Computed properties of Mo2CoPt (I4/mmm)

Mo2CoPt was modelled from Fe2CoNi (I4/mmm; itself made from Fe3Ni by substitution) by replacing Ni by Pt, then replacing Fe by Mo.

Structure relaxed by PBEsol in the program VASP. Relaxed separately: the machine-learned potential PET-OMat-S, LAK (VASP) and BEEF-vdW (VASP).

Computing times, on virtual CPUs of a shared AMD EPYC server
Method | k-points | One run
PBEsol (VASP) | 13×13×13 | not given
BEEF-vdW (VASP) | 13×13×13 | not given
LAK (VASP) | 13×13×13 | not given
RPA@PBEsol (VASP) | n/a | not given
PET-OMat-S | n/a | under 1 s on 1 CPU
PBEsol+DMFT (w2dynamics) | 10×10×10 | 17 min on 8 CPUs
One run is the wall time to compute the 4-atom cell from scratch, at fixed geometry with those k-points, plus any analysis of its bands, orbitals and charges, which differs between methods. The RPA's time for a cell covers about twenty starts of its program, on the primitive cell and several k-meshes, which count as one run. DMFT's k-points and times are for primitive cells, which can have fewer atoms, and one run covers its bands and all the iterations of its loop.

The properties listed below are for a state with no moment on Co. BEEF-vdW is a GGA with nonlocal correlation for dispersion forces, fitted with surface chemistry in mind. The density of states is a broadened average over interpolated bands, and can be 20% or more from the value at the Fermi level itself.

Property | PBEsol | PET-OMat-S | LAK | BEEF-vdW
Formation energy (eV/atom) | −0.163 | −0.141 | n/a | −0.098
Volume per atom (Å³) | 13.74 | 14.19 | 14.50 | 14.33
Bulk modulus (GPa) | n/a | 249 | n/a | n/a
Density of states within 0.4 eV of E_F (states/eV per atom) | 0.83 | n/a | 0.71 | 0.90

It has no band gap in PBEsol, and the states at the Fermi level are mainly Mo d and Co d. The force field EAM disagrees on the bulk modulus, giving 167 GPa. Dynamical mean-field theory (PBEsol+DMFT in w2dynamics; U = 7.3 eV and J = 0.88 eV on Co d; U = 3.2 eV and J = 0.53 eV on Mo d) describes the paramagnet at 600 K. Such results depend on U and J. The paramagnet is a Fermi liquid. It has a mass enhancement of 1.3 and no large unscreened d moment.

At 0 K, PET-OMat-S finds no imaginary vibration in a supercell of 32 atoms. The RPA's numerical error is about 5 meV per atom in a crystal with a clear gap and 15 in one without (40 in a magnetic metal), or at times three times that, so it doesn't resolve smaller differences. Its formation energies count from magnetic elements whose own energies can be 0.1 to 0.2 eV per atom off. In RPA@PBEsol (VASP), at the PBEsol geometry and so with some strain energy, this crystal's formation energy from the elements is −0.121 eV/atom.

The crystal is tetragonal (I4/mmm). Its primitive cell in fractional coordinates:
a, b, c = 4.749, 4.749, 4.749 Å; α, β, γ = 133.75°, 133.75°, 67.48°
Mo 0.75 0.25 0.5
Mo 0.25 0.75 0.5
Co 0.5 0.5 0
Pt 0 0 0